Relaxed structures: PbSn4Te5

A uniaxial stress strained PbSn4Te5 along [100]. Positive strain is tensile. Indices refer to the conventional cell of the ordered crystal (I4/mmm). On the cubic axes of the simpler crystal in which Sn and Pb aren't told apart, [100] is of the type <110>. The atoms and the rest of the lattice relaxed, so that the only stress is the imposed one.

PbSn4Te5 (I4/mmm), relaxed in PBEsol (VASP):
{"group": "I4/mmm", "cell": {"a": 4.473, "c": 31.592}, "sites": [["Pb", "2a", 0, 0, 0], ["Sn", "4e", 0, 0, 0.2006], ["Sn", "4e", 0, 0, 0.3997], ["Te", "2b", 0, 0, 0.5], ["Te", "4e", 0, 0, 0.1017], ["Te", "4e", 0, 0, 0.3003]]}

PbSn4Te5 (I4/mmm), relaxed in rSCAN (VASP):
{"group": "I4/mmm", "cell": {"a": 4.534, "c": 32.023}, "sites": [["Pb", "2a", 0, 0, 0], ["Sn", "4e", 0, 0, 0.2004], ["Sn", "4e", 0, 0, 0.3995], ["Te", "2b", 0, 0, 0.5], ["Te", "4e", 0, 0, 0.1017], ["Te", "4e", 0, 0, 0.3003]]}

PbSn4Te5 (I4/mmm), +1% uniaxial strain along [100], relaxed in PBEsol (VASP):
{"group": "Immm", "cell": {"a": 4.446, "b": 4.518, "c": 31.59}, "sites": [["Pb", "2a", 0, 0, 0], ["Sn", "4i", 0, 0, 0.2006], ["Sn", "4i", 0, 0, 0.3997], ["Te", "2c", 0, 0, 0.5], ["Te", "4i", 0, 0, 0.1016], ["Te", "4i", 0, 0, 0.3003]]}

PbSn4Te5 (I4/mmm), +1% uniaxial strain along [100], relaxed in rSCAN (VASP):
{"group": "Immm", "cell": {"a": 4.507, "b": 4.581, "c": 32.018}, "sites": [["Pb", "2a", 0, 0, 0], ["Sn", "4i", 0, 0, 0.2004], ["Sn", "4i", 0, 0, 0.3995], ["Te", "2c", 0, 0, 0.5], ["Te", "4i", 0, 0, 0.1017], ["Te", "4i", 0, 0, 0.3002]]}

PbSn4Te5 (I4/mmm), +1% uniaxial strain along [100], relaxed in PBE (CP2K):
{"group": "Immm", "cell": {"a": 4.555, "b": 4.627, "c": 32.367}, "sites": [["Pb", "2a", 0, 0, 0], ["Sn", "4i", 0, 0, 0.2005], ["Sn", "4i", 0, 0, 0.3996], ["Te", "2c", 0, 0, 0.5], ["Te", "4i", 0, 0, 0.1015], ["Te", "4i", 0, 0, 0.3002]]}

PbSn4Te5 (I4/mmm), +2% uniaxial strain along [100], relaxed in PBEsol (VASP):
{"group": "Immm", "cell": {"a": 4.42, "b": 4.563, "c": 31.588}, "sites": [["Pb", "2a", 0, 0, 0], ["Sn", "4i", 0, 0, 0.2006], ["Sn", "4i", 0, 0, 0.3997], ["Te", "2c", 0, 0, 0.5], ["Te", "4i", 0, 0, 0.1016], ["Te", "4i", 0, 0, 0.3003]]}

PbSn4Te5 (I4/mmm), +2% uniaxial strain along [100], relaxed in rSCAN (VASP):
{"group": "Immm", "cell": {"a": 4.482, "b": 4.627, "c": 32.012}, "sites": [["Pb", "2a", 0, 0, 0], ["Sn", "4i", 0, 0, 0.2004], ["Sn", "4i", 0, 0, 0.3994], ["Te", "2c", 0, 0, 0.5], ["Te", "4i", 0, 0, 0.1016], ["Te", "4i", 0, 0, 0.3002]]}

PbSn4Te5 (I4/mmm), +2% uniaxial strain along [100], relaxed in PBE (CP2K):
{"group": "Immm", "cell": {"a": 4.531, "b": 4.673, "c": 32.362}, "sites": [["Pb", "2a", 0, 0, 0], ["Sn", "4i", 0, 0, 0.2005], ["Sn", "4i", 0, 0, 0.3996], ["Te", "2c", 0, 0, 0.5], ["Te", "4i", 0, 0, 0.1015], ["Te", "4i", 0, 0, 0.3002]]}

PbSn4Te5 (I4/mmm), +3% uniaxial strain along [100], relaxed in PBEsol (VASP):
{"group": "Immm", "cell": {"a": 4.393, "b": 4.607, "c": 31.584}, "sites": [["Pb", "2a", 0, 0, 0], ["Sn", "4i", 0, 0, 0.2006], ["Sn", "4i", 0, 0, 0.3997], ["Te", "2c", 0, 0, 0.5], ["Te", "4i", 0, 0, 0.1016], ["Te", "4i", 0, 0, 0.3003]]}

PbSn4Te5 (I4/mmm), +3% uniaxial strain along [100], relaxed in rSCAN (VASP):
{"group": "Immm", "cell": {"a": 4.457, "b": 4.672, "c": 32.005}, "sites": [["Pb", "2a", 0, 0, 0], ["Sn", "4i", 0, 0, 0.2004], ["Sn", "4i", 0, 0, 0.3994], ["Te", "2c", 0, 0, 0.5], ["Te", "4i", 0, 0, 0.1016], ["Te", "4i", 0, 0, 0.3002]]}

PbSn4Te5 (I4/mmm), +3% uniaxial strain along [100], relaxed in PBE (CP2K):
{"group": "Immm", "cell": {"a": 4.506, "b": 4.718, "c": 32.354}, "sites": [["Pb", "2a", 0, 0, 0], ["Sn", "4i", 0, 0, 0.2005], ["Sn", "4i", 0, 0, 0.3996], ["Te", "2c", 0, 0, 0.5], ["Te", "4i", 0, 0, 0.1015], ["Te", "4i", 0, 0, 0.3002]]}

PbSn4Te5 (I4/mmm), +3% uniaxial strain along [100], other dimensions held, relaxed in PBEsol (VASP):
{"group": "Immm", "cell": {"a": 4.473, "b": 4.607, "c": 31.592}, "sites": [["Pb", "2a", 0, 0, 0], ["Sn", "4i", 0, 0, 0.2006], ["Sn", "4i", 0, 0, 0.3997], ["Te", "2c", 0, 0, 0.5], ["Te", "4i", 0, 0, 0.1016], ["Te", "4i", 0, 0, 0.3003]]}

PbSn4Te5 (I4/mmm), +3% uniaxial strain along [100], other dimensions held, relaxed in rSCAN (VASP):
{"group": "Immm", "cell": {"a": 4.536, "b": 4.672, "c": 32.006}, "sites": [["Pb", "2a", 0, 0, 0], ["Sn", "4i", 0, 0, 0.2003], ["Sn", "4i", 0, 0, 0.3994], ["Te", "2c", 0, 0, 0.5], ["Te", "4i", 0, 0, 0.1016], ["Te", "4i", 0, 0, 0.3003]]}

PbSn4Te5 (I4/mmm), +3% uniaxial strain along [100], other dimensions held, relaxed in PBE (CP2K):
{"group": "Immm", "cell": {"a": 4.581, "b": 4.718, "c": 32.372}, "sites": [["Pb", "2a", 0, 0, 0], ["Sn", "4i", 0, 0, 0.2004], ["Sn", "4i", 0, 0, 0.3996], ["Te", "2c", 0, 0, 0.5], ["Te", "4i", 0, 0, 0.1015], ["Te", "4i", 0, 0, 0.3002]]}
